Crystal record: Nb3TeSe (Cmcm)

This crystal was derived from V3Te2 (I4/mmm) by replacing 50% of the Te by Se in an ordered pattern, then replacing V by Nb.

Structure relaxed by r2SCAN+D3(BJ) in the program VASP. Relaxed separately: rev-vdW-DF2 (VASP).

Computing times, on virtual CPUs of a shared Intel Xeon server
Method | k-points | One run
r2SCAN+D3(BJ) (VASP) | 7×7×7 | not given
r2SCAN+D3(BJ) (GPAW) | 7×7×7 | 7.1 min on 8 CPUs
rev-vdW-DF2 (VASP) | 7×7×7 | not given
r2SCAN+rVV10 (VASP) | 7×7×7 | not given
OFR2 (VASP) | 7×7×7 | not given
One run is the wall time to compute the 10-atom cell from scratch, at fixed geometry with those k-points, plus any analysis of its bands, orbitals and charges, which differs between methods.

The density of states is a broadened average over interpolated bands, and can be 20% or more from the value at the Fermi level itself.

The crystal is orthorhombic (Cmcm). Its primitive cell in extended XYZ format, in Å:
10
Lattice="-3.4432 3.4432 0 -3.4324 -3.4324 0 1.7162 1.7162 8.902" pbc="T T T"
Nb -1.716 -1.716 8.863
Nb -3.438 0.005 0.039
Nb 0 0 7.346
Nb -3.438 0.005 7.35
Nb -1.722 1.722 1.556
Nb -1.716 -1.716 1.552
Se 0 0 2.691
Se -1.722 1.722 6.211
Te -3.438 0.005 3.061
Te -1.716 -1.716 5.841

Property | Method and value
Formation energy (eV/atom) | r2SCAN+D3(BJ) gives −0.564, rev-vdW-DF2 gives −0.481
Volume per atom (Å³) | r2SCAN+D3(BJ) gives 21.04, rev-vdW-DF2 gives 21.20
Density of states at E_F (states/eV per atom) | r2SCAN+D3(BJ) gives 0.46, rev-vdW-DF2 gives 0.52

It has no band gap in r2SCAN+D3(BJ), and the states at the Fermi level are mainly Nb d.